Relaxed structures: RuAl2

In RuAl2, one Al atom in 32 was replaced by Mn, Co or Sb. All runs used one cell of 48 atoms, in which the atoms and the lattice relaxed.

Mn substituting for Al in RuAl2 (I4/mmm), 1 in 32, spin-polarized, relaxed in r2SCAN:
{"group": "I4mm", "cell": {"a": 8.821, "c": 16.952}, "sites": [["Al", "2a", 0, 0, 0.0772], ["Al", "2a", 0, 0, 0.4212], ["Al", "2a", 0, 0, 0.5797], ["Al", "4b", 0, 0.5, 0.0794], ["Al", "4b", 0, 0.5, 0.421], ["Al", "8c", 0.249, 0.249, 0.9214], ["Al", "8c", 0.2492, 0.2492, 0.5795], ["Al", "8d", 0, 0.2475, 0.8286], ["Al", "8d", 0, 0.2492, 0.1706], ["Al", "8d", 0, 0.2495, 0.3299], ["Al", "8d", 0, 0.2508, 0.6702], ["Mn", "2a", 0, 0, 0.9156], ["Ru", "2a", 0, 0, 0.2506], ["Ru", "2a", 0, 0, 0.7456], ["Ru", "4b", 0, 0.5, 0.2507], ["Ru", "8c", 0.2495, 0.2495, 0.2496], ["Ru", "8d", 0, 0.25, 0.5001], ["Ru", "8d", 0, 0.2515, 0.002]]}

Mn substituting for Al in RuAl2 (I4/mmm), 1 in 32, spin-polarized, relaxed in PBEsol:
{"group": "I4mm", "cell": {"a": 8.811, "c": 16.903}, "sites": [["Al", "2a", 0, 0, 0.0771], ["Al", "2a", 0, 0, 0.4213], ["Al", "2a", 0, 0, 0.5801], ["Al", "4b", 0, 0.5, 0.0791], ["Al", "4b", 0, 0.5, 0.4205], ["Al", "8c", 0.2491, 0.2491, 0.9212], ["Al", "8c", 0.2492, 0.2492, 0.5796], ["Al", "8d", 0, 0.2451, 0.829], ["Al", "8d", 0, 0.2493, 0.33], ["Al", "8d", 0, 0.2494, 0.1708], ["Al", "8d", 0, 0.2514, 0.6702], ["Mn", "2a", 0, 0, 0.9157], ["Ru", "2a", 0, 0, 0.2507], ["Ru", "2a", 0, 0, 0.7449], ["Ru", "4b", 0, 0.5, 0.2514], ["Ru", "8c", 0.2495, 0.2495, 0.2496], ["Ru", "8d", 0, 0.25, 0.0015], ["Ru", "8d", 0, 0.2502, 0.5]]}

Mn substituting for Al in RuAl2 (I4/mmm), 1 in 32, spin-polarized, relaxed in r2SCAN+rVV10:
{"group": "I4mm", "cell": {"a": 8.804, "c": 16.923}, "sites": [["Al", "2a", 0, 0, 0.0773], ["Al", "2a", 0, 0, 0.4212], ["Al", "2a", 0, 0, 0.5798], ["Al", "4b", 0, 0.5, 0.0794], ["Al", "4b", 0, 0.5, 0.4209], ["Al", "8c", 0.2491, 0.2491, 0.9213], ["Al", "8c", 0.2492, 0.2492, 0.5796], ["Al", "8d", 0, 0.2473, 0.8287], ["Al", "8d", 0, 0.2493, 0.1706], ["Al", "8d", 0, 0.2494, 0.33], ["Al", "8d", 0, 0.2509, 0.6701], ["Mn", "2a", 0, 0, 0.9156], ["Ru", "2a", 0, 0, 0.2506], ["Ru", "2a", 0, 0, 0.7455], ["Ru", "4b", 0, 0.5, 0.2508], ["Ru", "8c", 0.2495, 0.2495, 0.2496], ["Ru", "8d", 0, 0.25, 0.5001], ["Ru", "8d", 0, 0.2511, 0.002]]}

Co substituting for Al in RuAl2 (I4/mmm), 1 in 32, spin-polarized, relaxed in r2SCAN:
{"group": "I4mm", "cell": {"a": 8.798, "c": 16.95}, "sites": [["Al", "2a", 0, 0, 0.0768], ["Al", "2a", 0, 0, 0.4216], ["Al", "2a", 0, 0, 0.5806], ["Al", "4b", 0, 0.5, 0.0777], ["Al", "4b", 0, 0.5, 0.4194], ["Al", "8c", 0.248, 0.248, 0.9218], ["Al", "8c", 0.2491, 0.2491, 0.5792], ["Al", "8d", 0, 0.2363, 0.8299], ["Al", "8d", 0, 0.2484, 0.33], ["Al", "8d", 0, 0.2503, 0.1711], ["Al", "8d", 0, 0.2545, 0.6708], ["Co", "2a", 0, 0, 0.9119], ["Ru", "2a", 0, 0, 0.2503], ["Ru", "2a", 0, 0, 0.7405], ["Ru", "4b", 0, 0.5, 0.2533], ["Ru", "8c", 0.2498, 0.2498, 0.2497], ["Ru", "8d", 0, 0.2498, 0.4997], ["Ru", "8d", 0, 0.25, 0.0022]]}

Co substituting for Al in RuAl2 (I4/mmm), 1 in 32, spin-polarized, relaxed in PBEsol:
{"group": "I4mm", "cell": {"a": 8.79, "c": 16.898}, "sites": [["Al", "2a", 0, 0, 0.0765], ["Al", "2a", 0, 0, 0.4217], ["Al", "2a", 0, 0, 0.5809], ["Al", "4b", 0, 0.5, 0.0773], ["Al", "4b", 0, 0.5, 0.4192], ["Al", "8c", 0.2482, 0.2482, 0.9216], ["Al", "8c", 0.249, 0.249, 0.5794], ["Al", "8d", 0, 0.2343, 0.8303], ["Al", "8d", 0, 0.2482, 0.3302], ["Al", "8d", 0, 0.2505, 0.1712], ["Al", "8d", 0, 0.255, 0.6707], ["Co", "2a", 0, 0, 0.9112], ["Ru", "2a", 0, 0, 0.2503], ["Ru", "2a", 0, 0, 0.74], ["Ru", "4b", 0, 0.5, 0.2541], ["Ru", "8c", 0.2498, 0.2498, 0.2496], ["Ru", "8d", 0, 0.2484, 0.0019], ["Ru", "8d", 0, 0.25, 0.4996]]}

Co substituting for Al in RuAl2 (I4/mmm), 1 in 32, spin-polarized, relaxed in r2SCAN+rVV10:
{"group": "I4mm", "cell": {"a": 8.783, "c": 16.918}, "sites": [["Al", "2a", 0, 0, 0.0769], ["Al", "2a", 0, 0, 0.4215], ["Al", "2a", 0, 0, 0.5806], ["Al", "4b", 0, 0.5, 0.0777], ["Al", "4b", 0, 0.5, 0.4194], ["Al", "8c", 0.248, 0.248, 0.9217], ["Al", "8c", 0.2491, 0.2491, 0.5792], ["Al", "8d", 0, 0.2362, 0.83], ["Al", "8d", 0, 0.2484, 0.33], ["Al", "8d", 0, 0.2503, 0.1711], ["Al", "8d", 0, 0.2545, 0.6707], ["Co", "2a", 0, 0, 0.912], ["Ru", "2a", 0, 0, 0.2503], ["Ru", "2a", 0, 0, 0.7405], ["Ru", "4b", 0, 0.5, 0.2533], ["Ru", "8c", 0.2498, 0.2498, 0.2497], ["Ru", "8d", 0, 0.2498, 0.4997], ["Ru", "8d", 0, 0.2499, 0.0022]]}

Sb substituting for Al in RuAl2 (I4/mmm), 1 in 32, relaxed in r2SCAN:
{"group": "I4mm", "cell": {"a": 8.891, "c": 16.867}, "sites": [["Al", "2a", 0, 0, 0.0838], ["Al", "2a", 0, 0, 0.4198], ["Al", "2a", 0, 0, 0.5791], ["Al", "4b", 0, 0.5, 0.0812], ["Al", "4b", 0, 0.5, 0.4227], ["Al", "8c", 0.2468, 0.2468, 0.4204], ["Al", "8c", 0.2494, 0.2494, 0.5803], ["Al", "8d", 0, 0.2488, 0.6697], ["Al", "8d", 0, 0.2498, 0.1705], ["Al", "8d", 0, 0.2506, 0.3291], ["Al", "8d", 0, 0.2616, 0.8273], ["Ru", "2a", 0, 0, 0.2501], ["Ru", "2a", 0, 0, 0.7505], ["Ru", "4b", 0, 0.5, 0.2475], ["Ru", "8c", 0.2492, 0.2492, 0.7501], ["Ru", "8d", 0, 0.2496, 0.5007], ["Ru", "8d", 0, 0.2508, 0.0012], ["Sb", "2a", 0, 0, 0.9163]]}

Sb substituting for Al in RuAl2 (I4/mmm), 1 in 32, relaxed in PBEsol:
{"group": "I4mm", "cell": {"a": 8.887, "c": 16.827}, "sites": [["Al", "2a", 0, 0, 0.0839], ["Al", "2a", 0, 0, 0.4198], ["Al", "2a", 0, 0, 0.5791], ["Al", "4b", 0, 0.5, 0.0813], ["Al", "4b", 0, 0.5, 0.4227], ["Al", "8c", 0.247, 0.247, 0.4203], ["Al", "8c", 0.2494, 0.2494, 0.5803], ["Al", "8d", 0, 0.2489, 0.6697], ["Al", "8d", 0, 0.25, 0.1705], ["Al", "8d", 0, 0.2505, 0.3291], ["Al", "8d", 0, 0.2612, 0.8273], ["Ru", "2a", 0, 0, 0.25], ["Ru", "2a", 0, 0, 0.7505], ["Ru", "4b", 0, 0.5, 0.2476], ["Ru", "8c", 0.2493, 0.2493, 0.7501], ["Ru", "8d", 0, 0.2497, 0.5007], ["Ru", "8d", 0, 0.2507, 0.0013], ["Sb", "2a", 0, 0, 0.9164]]}

Sb substituting for Al in RuAl2 (I4/mmm), 1 in 32, relaxed in r2SCAN+rVV10:
{"group": "I4mm", "cell": {"a": 8.875, "c": 16.839}, "sites": [["Al", "2a", 0, 0, 0.0838], ["Al", "2a", 0, 0, 0.4198], ["Al", "2a", 0, 0, 0.5792], ["Al", "4b", 0, 0.5, 0.0812], ["Al", "4b", 0, 0.5, 0.4226], ["Al", "8c", 0.2468, 0.2468, 0.4203], ["Al", "8c", 0.2494, 0.2494, 0.5803], ["Al", "8d", 0, 0.2488, 0.6697], ["Al", "8d", 0, 0.2498, 0.1705], ["Al", "8d", 0, 0.2506, 0.3292], ["Al", "8d", 0, 0.2615, 0.8273], ["Ru", "2a", 0, 0, 0.2501], ["Ru", "2a", 0, 0, 0.7506], ["Ru", "4b", 0, 0.5, 0.2476], ["Ru", "8c", 0.2492, 0.2492, 0.7501], ["Ru", "8d", 0, 0.2497, 0.5007], ["Ru", "8d", 0, 0.2508, 0.0012], ["Sb", "2a", 0, 0, 0.9162]]}
